Relaxed structures: Ti3MnFe2

In Ti3MnFe2, one Mn atom in 4 was replaced by Mg, Ni or Cu. All runs used one cell of 24 atoms, in which the atoms and the lattice relaxed.

Ti3MnFe2 (P4/mmm), spin-polarized, relaxed in r2SCAN:
{"group": "P4/mmm", "cell": {"a": 2.95, "c": 8.913}, "sites": [["Fe", "2h", 0.5, 0.5, 0.1638], ["Mn", "1d", 0.5, 0.5, 0.5], ["Ti", "1a", 0, 0, 0], ["Ti", "2g", 0, 0, 0.3303]]}

Mg substituting for Mn in Ti3MnFe2 (P4/mmm), 1 in 4, spin-polarized, relaxed in r2SCAN (doubtful):
{"group": "I4/mmm", "cell": {"a": 6.054, "c": 18.579}, "sites": [["Fe", "4e", 0, 0, 0.1693], ["Fe", "4e", 0, 0, 0.3314], ["Fe", "8g", 0, 0.5, 0.1685], ["Mg", "2b", 0, 0, 0.5], ["Mn", "2a", 0, 0, 0], ["Mn", "4c", 0, 0.5, 0], ["Ti", "8f", 0.25, 0.25, 0.25], ["Ti", "16m", 0.2453, 0.2453, 0.0925]]}

Mg substituting for Mn in Ti3MnFe2 (P4/mmm), 1 in 4, spin-polarized, relaxed in PBEsol:
{"group": "I4/mmm", "cell": {"a": 5.887, "c": 17.726}, "sites": [["Fe", "4e", 0, 0, 0.1683], ["Fe", "4e", 0, 0, 0.3319], ["Fe", "8g", 0, 0.5, 0.1689], ["Mg", "2b", 0, 0, 0.5], ["Mn", "2a", 0, 0, 0], ["Mn", "4c", 0, 0.5, 0], ["Ti", "8f", 0.25, 0.25, 0.25], ["Ti", "16m", 0.2435, 0.2435, 0.0853]]}

Ni substituting for Mn in Ti3MnFe2 (P4/mmm), 1 in 4, spin-polarized, relaxed in r2SCAN:
{"group": "I4/mmm", "cell": {"a": 5.893, "c": 17.679}, "sites": [["Fe", "4e", 0, 0, 0.1678], ["Fe", "4e", 0, 0, 0.333], ["Fe", "8g", 0, 0.5, 0.1676], ["Mn", "2a", 0, 0, 0], ["Mn", "4c", 0, 0.5, 0], ["Ni", "2b", 0, 0, 0.5], ["Ti", "8f", 0.25, 0.25, 0.25], ["Ti", "16m", 0.2465, 0.2465, 0.0834]]}

Ni substituting for Mn in Ti3MnFe2 (P4/mmm), 1 in 4, spin-polarized, relaxed in PBEsol:
{"group": "I4/mmm", "cell": {"a": 5.849, "c": 17.55}, "sites": [["Fe", "4e", 0, 0, 0.1678], ["Fe", "4e", 0, 0, 0.3331], ["Fe", "8g", 0, 0.5, 0.1675], ["Mn", "2a", 0, 0, 0], ["Mn", "4c", 0, 0.5, 0], ["Ni", "2b", 0, 0, 0.5], ["Ti", "8f", 0.25, 0.25, 0.25], ["Ti", "16m", 0.2469, 0.2469, 0.0834]]}

Ni substituting for Mn in Ti3MnFe2 (P4/mmm), 1 in 4, spin-polarized, relaxed in HSE06:
{"group": "I4/mmm", "cell": {"a": 5.886, "c": 17.665}, "sites": [["Fe", "4e", 0, 0, 0.1678], ["Fe", "4e", 0, 0, 0.3327], ["Fe", "8g", 0, 0.5, 0.1677], ["Mn", "2a", 0, 0, 0], ["Mn", "4c", 0, 0.5, 0], ["Ni", "2b", 0, 0, 0.5], ["Ti", "8f", 0.25, 0.25, 0.25], ["Ti", "16m", 0.2458, 0.2458, 0.0834]]}

Cu substituting for Mn in Ti3MnFe2 (P4/mmm), 1 in 4, spin-polarized, relaxed in r2SCAN:
{"group": "I4/mmm", "cell": {"a": 5.899, "c": 17.741}, "sites": [["Cu", "2b", 0, 0, 0.5], ["Fe", "4e", 0, 0, 0.168], ["Fe", "4e", 0, 0, 0.3323], ["Fe", "8g", 0, 0.5, 0.1678], ["Mn", "2a", 0, 0, 0], ["Mn", "4c", 0, 0.5, 0], ["Ti", "8f", 0.25, 0.25, 0.25], ["Ti", "16m", 0.2454, 0.2454, 0.0839]]}

Cu substituting for Mn in Ti3MnFe2 (P4/mmm), 1 in 4, spin-polarized, relaxed in PBEsol:
{"group": "I4/mmm", "cell": {"a": 5.854, "c": 17.621}, "sites": [["Cu", "2b", 0, 0, 0.5], ["Fe", "4e", 0, 0, 0.1678], ["Fe", "4e", 0, 0, 0.3324], ["Fe", "8g", 0, 0.5, 0.1679], ["Mn", "2a", 0, 0, 0], ["Mn", "4c", 0, 0.5, 0], ["Ti", "8f", 0.25, 0.25, 0.25], ["Ti", "16m", 0.2457, 0.2457, 0.084]]}

Cu substituting for Mn in Ti3MnFe2 (P4/mmm), 1 in 4, spin-polarized, relaxed in HSE06:
{"group": "I4/mmm", "cell": {"a": 5.892, "c": 17.755}, "sites": [["Cu", "2b", 0, 0, 0.5], ["Fe", "4e", 0, 0, 0.1677], ["Fe", "4e", 0, 0, 0.3319], ["Fe", "8g", 0, 0.5, 0.1677], ["Mn", "2a", 0, 0, 0], ["Mn", "4c", 0, 0.5, 0], ["Ti", "8f", 0.25, 0.25, 0.25], ["Ti", "16m", 0.2443, 0.2443, 0.084]]}
